Relaxed structures: SiC

In SiC, one Si atom in 36 was replaced by Rh, W or Re. All runs used one cell of 72 atoms, in which the atoms and the lattice relaxed.

Rh substituting for Si in SiC (P63mc), 1 in 36, spin-polarized, relaxed in r2SCAN:
{"group": "P3m1", "cell": {"a": 9.255, "c": 10.106}, "sites": [["C", "1a", 0, 0, 0.1968], ["C", "1a", 0, 0, 0.6936], ["C", "1b", "1/3", "2/3", 0.1902], ["C", "1b", "1/3", "2/3", 0.6906], ["C", "1c", "2/3", "1/3", 0.1902], ["C", "1c", "2/3", "1/3", 0.6902], ["C", "3d", 0.111, 0.5555, 0.9402], ["C", "3d", 0.1112, 0.2225, 0.4412], ["C", "3d", 0.1114, 0.5557, 0.4402], ["C", "3d", 0.12, 0.2401, 0.9369], ["C", "3d", 0.4446, 0.2223, 0.9403], ["C", "3d", 0.4446, 0.2223, 0.4401], ["C", "6e", 0.3338, 0.0001, 0.1908], ["C", "6e", 0.3343, 0.0006, 0.6894], ["Rh", "1a", 0, 0, 0.9961], ["Si", "1a", 0, 0, 0.5029], ["Si", "1b", "1/3", "2/3", 0.0022], ["Si", "1b", "1/3", "2/3", 0.5026], ["Si", "1c", "2/3", "1/3", 0.0021], ["Si", "1c", "2/3", "1/3", 0.5023], ["Si", "3d", 0.1109, 0.5555, 0.7525], ["Si", "3d", 0.1114, 0.5557, 0.2525], ["Si", "3d", 0.1117, 0.2234, 0.2525], ["Si", "3d", 0.1128, 0.2256, 0.751], ["Si", "3d", 0.4445, 0.2222, 0.7522], ["Si", "3d", 0.4446, 0.2223, 0.2525], ["Si", "6e", 0.3339, 0.0003, 0.502], ["Si", "6e", 0.3354, 0.0007, 0.0034]]}

Rh substituting for Si in SiC (P63mc), 1 in 36, spin-polarized, relaxed in PBEsol:
{"group": "P3m1", "cell": {"a": 9.254, "c": 10.102}, "sites": [["C", "1a", 0, 0, 0.1951], ["C", "1a", 0, 0, 0.6931], ["C", "1b", "1/3", "2/3", 0.1903], ["C", "1b", "1/3", "2/3", 0.6907], ["C", "1c", "2/3", "1/3", 0.1902], ["C", "1c", "2/3", "1/3", 0.6903], ["C", "3d", 0.111, 0.5555, 0.9403], ["C", "3d", 0.1112, 0.2224, 0.4409], ["C", "3d", 0.1114, 0.5557, 0.4403], ["C", "3d", 0.1193, 0.2386, 0.9373], ["C", "3d", 0.4447, 0.2223, 0.4402], ["C", "3d", 0.4447, 0.2224, 0.9403], ["C", "6e", 0.3339, 0.0001, 0.1909], ["C", "6e", 0.3343, 0.0006, 0.6895], ["Rh", "1a", 0, 0, 0.9952], ["Si", "1a", 0, 0, 0.5027], ["Si", "1b", "1/3", "2/3", 0.0022], ["Si", "1b", "1/3", "2/3", 0.5027], ["Si", "1c", "2/3", "1/3", 0.0021], ["Si", "1c", "2/3", "1/3", 0.5024], ["Si", "3d", 0.1109, 0.5555, 0.7526], ["Si", "3d", 0.1114, 0.5557, 0.2526], ["Si", "3d", 0.1116, 0.2232, 0.2521], ["Si", "3d", 0.1127, 0.2254, 0.7509], ["Si", "3d", 0.4445, 0.2223, 0.7523], ["Si", "3d", 0.4446, 0.2223, 0.2525], ["Si", "6e", 0.3339, 0.0003, 0.5019], ["Si", "6e", 0.3354, 0.0011, 0.0036]]}

Rh substituting for Si in SiC (P63mc), 1 in 36, spin-polarized, relaxed in r2SCAN+D3(BJ)-ATM:
{"group": "P3m1", "cell": {"a": 9.233, "c": 10.081}, "sites": [["C", "1a", 0, 0, 0.1966], ["C", "1a", 0, 0, 0.6936], ["C", "1b", "1/3", "2/3", 0.1902], ["C", "1b", "1/3", "2/3", 0.6907], ["C", "1c", "2/3", "1/3", 0.1902], ["C", "1c", "2/3", "1/3", 0.6902], ["C", "3d", 0.111, 0.5555, 0.9403], ["C", "3d", 0.1112, 0.2225, 0.4412], ["C", "3d", 0.1114, 0.5557, 0.4402], ["C", "3d", 0.1201, 0.2402, 0.9369], ["C", "3d", 0.4446, 0.2223, 0.9403], ["C", "3d", 0.4446, 0.2223, 0.4401], ["C", "6e", 0.3338, 0.0001, 0.1908], ["C", "6e", 0.3344, 0.0006, 0.6894], ["Rh", "1a", 0, 0, 0.9958], ["Si", "1a", 0, 0, 0.503], ["Si", "1b", "1/3", "2/3", 0.0022], ["Si", "1b", "1/3", "2/3", 0.5026], ["Si", "1c", "2/3", "1/3", 0.0021], ["Si", "1c", "2/3", "1/3", 0.5023], ["Si", "3d", 0.1109, 0.5554, 0.7525], ["Si", "3d", 0.1114, 0.5557, 0.2525], ["Si", "3d", 0.1117, 0.2234, 0.2525], ["Si", "3d", 0.1128, 0.2257, 0.7509], ["Si", "3d", 0.4445, 0.2222, 0.7523], ["Si", "3d", 0.4446, 0.2223, 0.2525], ["Si", "6e", 0.3339, 0.0003, 0.502], ["Si", "6e", 0.3354, 0.0008, 0.0034]]}

W substituting for Si in SiC (P63mc), 1 in 36, spin-polarized, relaxed in r2SCAN:
{"group": "P3m1", "cell": {"a": 9.264, "c": 10.117}, "sites": [["C", "1a", 0, 0, 0.1994], ["C", "1a", 0, 0, 0.6945], ["C", "1b", "1/3", "2/3", 0.1902], ["C", "1b", "1/3", "2/3", 0.6907], ["C", "1c", "2/3", "1/3", 0.1902], ["C", "1c", "2/3", "1/3", 0.6904], ["C", "3d", 0.1111, 0.5556, 0.9401], ["C", "3d", 0.1114, 0.5557, 0.4402], ["C", "3d", 0.1115, 0.2231, 0.4423], ["C", "3d", 0.1204, 0.2408, 0.9353], ["C", "3d", 0.4442, 0.2221, 0.9405], ["C", "3d", 0.4446, 0.2223, 0.44], ["C", "6e", 0.0002, 0.3336, 0.1908], ["C", "6e", 0.3348, 0.0008, 0.6892], ["Si", "1a", 0, 0, 0.5034], ["Si", "1b", "1/3", "2/3", 0.0023], ["Si", "1b", "1/3", "2/3", 0.5025], ["Si", "1c", "2/3", "1/3", 0.0024], ["Si", "1c", "2/3", "1/3", 0.5022], ["Si", "3d", 0.1108, 0.5554, 0.7523], ["Si", "3d", 0.1112, 0.2224, 0.2541], ["Si", "3d", 0.1114, 0.5557, 0.2526], ["Si", "3d", 0.1135, 0.2269, 0.75], ["Si", "3d", 0.4445, 0.2222, 0.2523], ["Si", "3d", 0.4445, 0.2223, 0.7523], ["Si", "6e", 0.0005, 0.3366, 0.0031], ["Si", "6e", 0.3341, 0.0003, 0.5021], ["W", "1a", 0, 0, 0.9941]]}

W substituting for Si in SiC (P63mc), 1 in 36, spin-polarized, relaxed in PBEsol:
{"group": "P3m1", "cell": {"a": 9.264, "c": 10.108}, "sites": [["C", "1a", 0, 0, 0.1953], ["C", "1a", 0, 0, 0.6949], ["C", "1b", "1/3", "2/3", 0.1903], ["C", "1b", "1/3", "2/3", 0.6909], ["C", "1c", "2/3", "1/3", 0.1904], ["C", "1c", "2/3", "1/3", 0.6907], ["C", "3d", 0.1111, 0.5556, 0.9402], ["C", "3d", 0.1114, 0.2227, 0.442], ["C", "3d", 0.1115, 0.5557, 0.4404], ["C", "3d", 0.1203, 0.2407, 0.9357], ["C", "3d", 0.4442, 0.2221, 0.9407], ["C", "3d", 0.4447, 0.2223, 0.4401], ["C", "6e", 0.0002, 0.3337, 0.1911], ["C", "6e", 0.3349, 0.0009, 0.6893], ["Si", "1a", 0, 0, 0.5033], ["Si", "1b", "1/3", "2/3", 0.0024], ["Si", "1b", "1/3", "2/3", 0.5027], ["Si", "1c", "2/3", "1/3", 0.0026], ["Si", "1c", "2/3", "1/3", 0.5025], ["Si", "3d", 0.1108, 0.5554, 0.7524], ["Si", "3d", 0.111, 0.222, 0.2533], ["Si", "3d", 0.1115, 0.5557, 0.2528], ["Si", "3d", 0.1135, 0.227, 0.75], ["Si", "3d", 0.4444, 0.2222, 0.7524], ["Si", "3d", 0.4445, 0.2223, 0.2526], ["Si", "6e", 0.0001, 0.3366, 0.0037], ["Si", "6e", 0.3341, 0.0003, 0.502], ["W", "1a", 0, 0, 0.9904]]}

W substituting for Si in SiC (P63mc), 1 in 36, spin-polarized, relaxed in r2SCAN+D3(BJ)-ATM:
{"group": "P3m1", "cell": {"a": 9.243, "c": 10.092}, "sites": [["C", "1a", 0, 0, 0.1993], ["C", "1a", 0, 0, 0.6946], ["C", "1b", "1/3", "2/3", 0.1902], ["C", "1b", "1/3", "2/3", 0.6907], ["C", "1c", "2/3", "1/3", 0.1902], ["C", "1c", "2/3", "1/3", 0.6904], ["C", "3d", 0.1111, 0.5556, 0.9402], ["C", "3d", 0.1114, 0.5557, 0.4402], ["C", "3d", 0.1115, 0.2231, 0.4424], ["C", "3d", 0.1205, 0.241, 0.9353], ["C", "3d", 0.4442, 0.2221, 0.9406], ["C", "3d", 0.4446, 0.2223, 0.44], ["C", "6e", 0.0002, 0.3336, 0.1908], ["C", "6e", 0.3349, 0.0008, 0.6892], ["Si", "1a", 0, 0, 0.5034], ["Si", "1b", "1/3", "2/3", 0.0022], ["Si", "1b", "1/3", "2/3", 0.5025], ["Si", "1c", "2/3", "1/3", 0.0024], ["Si", "1c", "2/3", "1/3", 0.5023], ["Si", "3d", 0.1108, 0.5554, 0.7523], ["Si", "3d", 0.1112, 0.2224, 0.2541], ["Si", "3d", 0.1114, 0.5557, 0.2526], ["Si", "3d", 0.1135, 0.227, 0.75], ["Si", "3d", 0.4445, 0.2223, 0.2524], ["Si", "3d", 0.4445, 0.2223, 0.7523], ["Si", "6e", 0.0004, 0.3367, 0.0032], ["Si", "6e", 0.3342, 0.0003, 0.5021], ["W", "1a", 0, 0, 0.9938]]}

Re substituting for Si in SiC (P63mc), 1 in 36, spin-polarized, relaxed in r2SCAN:
{"group": "P3m1", "cell": {"a": 9.258, "c": 10.116}, "sites": [["C", "1a", 0, 0, 0.197], ["C", "1a", 0, 0, 0.6936], ["C", "1b", "1/3", "2/3", 0.1902], ["C", "1b", "1/3", "2/3", 0.6906], ["C", "1c", "2/3", "1/3", 0.1903], ["C", "1c", "2/3", "1/3", 0.6905], ["C", "3d", 0.1113, 0.5557, 0.94], ["C", "3d", 0.1114, 0.5557, 0.4402], ["C", "3d", 0.1115, 0.2229, 0.4419], ["C", "3d", 0.1186, 0.2372, 0.9361], ["C", "3d", 0.4443, 0.2222, 0.9406], ["C", "3d", 0.4446, 0.2223, 0.4401], ["C", "6e", 0.0001, 0.3337, 0.1908], ["C", "6e", 0.3347, 0.0008, 0.6893], ["Re", "1a", 0, 0, 0.9942], ["Si", "1a", 0, 0, 0.5029], ["Si", "1b", "1/3", "2/3", 0.0024], ["Si", "1b", "1/3", "2/3", 0.5025], ["Si", "1c", "2/3", "1/3", 0.0026], ["Si", "1c", "2/3", "1/3", 0.5024], ["Si", "3d", 0.1109, 0.5554, 0.7522], ["Si", "3d", 0.1111, 0.2222, 0.2536], ["Si", "3d", 0.1114, 0.5557, 0.2526], ["Si", "3d", 0.1131, 0.2262, 0.7499], ["Si", "3d", 0.4445, 0.2222, 0.7524], ["Si", "3d", 0.4445, 0.2222, 0.2526], ["Si", "6e", 0.3341, 0.0003, 0.5021], ["Si", "6e", 0.3364, 0.0001, 0.0035]]}

Re substituting for Si in SiC (P63mc), 1 in 36, spin-polarized, relaxed in PBEsol:
{"group": "P3m1", "cell": {"a": 9.258, "c": 10.109}, "sites": [["C", "1a", 0, 0, 0.194], ["C", "1a", 0, 0, 0.6938], ["C", "1b", "1/3", "2/3", 0.1902], ["C", "1b", "1/3", "2/3", 0.6907], ["C", "1c", "2/3", "1/3", 0.1905], ["C", "1c", "2/3", "1/3", 0.6907], ["C", "3d", 0.1113, 0.2227, 0.4416], ["C", "3d", 0.1114, 0.5557, 0.94], ["C", "3d", 0.1115, 0.5557, 0.4403], ["C", "3d", 0.1185, 0.2369, 0.9363], ["C", "3d", 0.4443, 0.2222, 0.9407], ["C", "3d", 0.4446, 0.2223, 0.4402], ["C", "6e", 0.0001, 0.3337, 0.1911], ["C", "6e", 0.3348, 0.0008, 0.6894], ["Re", "1a", 0, 0, 0.9917], ["Si", "1a", 0, 0, 0.5028], ["Si", "1b", "1/3", "2/3", 0.0025], ["Si", "1b", "1/3", "2/3", 0.5027], ["Si", "1c", "2/3", "1/3", 0.0027], ["Si", "1c", "2/3", "1/3", 0.5026], ["Si", "3d", 0.1109, 0.5554, 0.7522], ["Si", "3d", 0.111, 0.222, 0.2531], ["Si", "3d", 0.1114, 0.5557, 0.2528], ["Si", "3d", 0.1131, 0.2262, 0.7498], ["Si", "3d", 0.4444, 0.2222, 0.7525], ["Si", "3d", 0.4445, 0.2223, 0.2527], ["Si", "6e", 0.334, 0.0003, 0.502], ["Si", "6e", 0.3367, 0.0004, 0.004]]}

Re substituting for Si in SiC (P63mc), 1 in 36, spin-polarized, relaxed in r2SCAN+D3(BJ)-ATM:
{"group": "P3m1", "cell": {"a": 9.236, "c": 10.091}, "sites": [["C", "1a", 0, 0, 0.1968], ["C", "1a", 0, 0, 0.6938], ["C", "1b", "1/3", "2/3", 0.1902], ["C", "1b", "1/3", "2/3", 0.6906], ["C", "1c", "2/3", "1/3", 0.1903], ["C", "1c", "2/3", "1/3", 0.6905], ["C", "3d", 0.1113, 0.5557, 0.94], ["C", "3d", 0.1114, 0.5557, 0.4402], ["C", "3d", 0.1114, 0.2229, 0.4419], ["C", "3d", 0.1188, 0.2376, 0.9361], ["C", "3d", 0.4443, 0.2222, 0.9406], ["C", "3d", 0.4446, 0.2223, 0.4401], ["C", "6e", 0.0001, 0.3337, 0.1909], ["C", "6e", 0.3347, 0.0008, 0.6893], ["Re", "1a", 0, 0, 0.9937], ["Si", "1a", 0, 0, 0.503], ["Si", "1b", "1/3", "2/3", 0.0024], ["Si", "1b", "1/3", "2/3", 0.5025], ["Si", "1c", "2/3", "1/3", 0.0026], ["Si", "1c", "2/3", "1/3", 0.5024], ["Si", "3d", 0.1108, 0.5554, 0.7522], ["Si", "3d", 0.1111, 0.2222, 0.2536], ["Si", "3d", 0.1114, 0.5557, 0.2526], ["Si", "3d", 0.1131, 0.2262, 0.7499], ["Si", "3d", 0.4445, 0.2222, 0.7524], ["Si", "3d", 0.4445, 0.2223, 0.2526], ["Si", "6e", 0.3341, 0.0003, 0.5021], ["Si", "6e", 0.3365, 0.0001, 0.0036]]}
